Relaxed structures: Pt4SSe7

One point defect at a time was put into a sheet of Pt4SSe7: Pt vacancy (site 3 of 3); Pt-on-Se antisite (site 1 of 5). The perfect cell has 24 atoms. Its lattice was held, and the atoms relaxed.

A sheet of Pt4SSe7, relaxed in PBE:
24
Lattice="-6.4519 7.4497 0 -6.4519 -7.4497 0 0 0 15.6008" pbc="T T F"
Se -5.372 -3.725 6.469
Se -8.606 -1.846 6.469
Se -2.154 -1.846 6.469
Se -8.606 1.846 6.469
Se -2.154 1.846 6.469
Se -5.372 3.725 6.469
S -11.827 0 6.625
S -5.375 0 6.625
Pt -6.44 -5.61 7.789
Pt -9.671 -3.725 7.785
Pt -6.44 -1.839 7.789
Pt -9.709 0 7.802
Pt -3.257 0 7.802
Pt -6.44 1.839 7.789
Pt -9.671 3.725 7.785
Pt -6.44 5.61 7.789
Se -7.508 -3.725 9.069
Se -10.751 -1.876 9.124
Se -4.299 -1.876 9.124
Se -7.551 0 9.107
Se -1.1 0 9.107
Se -10.751 1.876 9.124
Se -4.299 1.876 9.124
Se -7.508 3.725 9.069

A neutral Pt vacancy (site 3 of 3) in a sheet of Pt4SSe7, 24-atom cell, relaxed in PBE:
23
Lattice="-6.4519 7.4497 0 -6.4519 -7.4497 0 0 0 15.6008" pbc="T T F"
Se -1.892 -1.499 5.988
Se -5.313 3.665 6.387
Se -8.685 -1.715 6.541
S -5.43 -0.034 6.528
Se -2.066 1.893 6.459
S -11.771 0.077 6.755
Se -5.107 -3.634 6.86
Se -8.68 2.153 6.88
Pt -3.224 -0.096 7.581
Pt -6.481 5.568 7.625
Pt -6.527 -1.785 7.806
Pt -6.36 1.779 7.762
Pt -3.222 3.721 7.779
Pt -6.406 -5.572 7.941
Pt -9.752 0.082 8.028
Se -4.23 -2.206 8.687
Se -7.766 3.636 8.662
Se -1.154 -0.084 8.976
Se -4.226 1.745 9.05
Se -7.571 -3.671 9.141
Se -10.847 -1.936 9.126
Se -7.503 0.032 9.208
Se -11.04 1.516 9.626

A neutral Pt-on-Se antisite (site 1 of 5) in a sheet of Pt4SSe7, 24-atom cell, relaxed in PBE:
24
Lattice="-6.4519 7.4497 0 -6.4519 -7.4497 0 0 0 15.6008" pbc="T T F"
Pt -5.373 -3.725 6.398
Se -8.583 -1.863 6.467
Se -2.18 -1.853 6.469
Se -8.632 1.853 6.469
Se -2.132 1.863 6.467
Se -5.374 3.725 6.47
S -11.824 0.01 6.625
S -5.372 -0.01 6.625
Pt -6.431 -5.609 7.806
Pt -9.667 -3.725 7.787
Pt -3.226 -3.725 7.81
Pt -6.431 -1.841 7.806
Pt -9.702 -0.005 7.804
Pt -3.25 0.005 7.804
Pt -6.45 1.839 7.789
Pt -6.45 5.611 7.789
Se -7.496 -3.725 9.071
Se -10.754 -1.877 9.119
Se -4.301 -1.875 9.124
Se -7.555 0.004 9.113
Se -1.103 -0.004 9.113
Se -10.753 1.875 9.124
Se -4.302 1.877 9.119
Se -7.503 3.725 9.075
